Ga6As5Sb (Pmm2)

The starting structure is that of GaAs (F-43m), with 1/6 of the As replaced by Sb in one ordered arrangement.

r2SCAN: meta-GGA DFT (our DFT code), gave the structure
HSE06: hybrid DFT (VASP), at the r2SCAN geometry

Computing times, on virtual CPUs of a shared AMD EPYC server
Method | k-points | One run
r2SCAN (our DFT code) | 6×2×4 | 81 s on 1 CPU
LAK (VASP) | 6×2×4 | not given
TASK (GPAW) | 6×2×4 | not given
B3PW91 (VASP) | 3×1×2 | not given
HSE06 (VASP) | 3×1×2 | not given
One run is the wall time to compute the 12-atom cell from scratch, at fixed geometry with those k-points, plus any analysis of its bands, orbitals and charges, which differs between methods.

Spin-orbit coupling is left out of the properties listed below, though the crystal holds Sb. For the thermal conductivity, force constants were fitted to randomly displaced supercells, with k-meshes of their own, for the phonons' Boltzmann equation with three-phonon, four-phonon and isotope scattering. The crystal is perfect, ordered and at its 0 K volume, and conduction and scattering by electrons are left out. With r2SCAN or PBEsol, half of about 90 measured crystals came within a fifth and nine in ten within a factor of 2, not counting the softest and most anharmonic, for which no value is given. Where a gap was too narrow for Born charges, long-range dipole forces are left out, which in tests changed a value by up to about 10%. A random alloy can conduct several times less than an ordered one, and tens of times less if its masses differ widely. A learned potential lacks long-range dipole forces, and is typically 10 to 25% from DFT.

The crystal is orthorhombic (Pmm2). Its primitive cell in extended XYZ format, in Å:
12
Lattice="4.0662 0 0 0 12.2054 0 0 0 5.7296" pbc="T T T"
Ga 0 10.202 5.7
Ga 0 2.003 5.7
Ga 2.033 3.932 2.83
Ga 0 6.103 0.165
Ga 2.033 8.273 2.83
Ga 2.033 0 2.838
As 0 3.99 1.436
As 0 8.215 1.436
As 2.033 10.23 4.293
As 0 0 1.421
As 2.033 1.975 4.293
Sb 2.033 6.103 4.3

At 0 K, r2SCAN finds no imaginary vibration at the zone centre.

Property | Method and value
Band gap (eV) | r2SCAN gives 0.50, HSE06 gives 0.97
Formation energy (eV/atom) | r2SCAN gives −0.403
Volume per atom (Å³) | r2SCAN gives 23.70
Mean lattice thermal conductivity at 300 K (W/(m K)) | r2SCAN gives 25.3

In r2SCAN the gap is direct; the valence edge is mainly Sb p and As p; the conduction edge is mainly Ga s and As s. OptB88-vdW in the program VASP disagrees on the band gap, giving 0.00 eV. PBEsol in our DFT code disagrees on the band gap, giving 0.00 eV.

The measured band gap is 1.09 eV at 295 K (Ahmad et al., 2017; on samples of about this composition whose sites are disordered), while HSE06 gives 0.97 eV.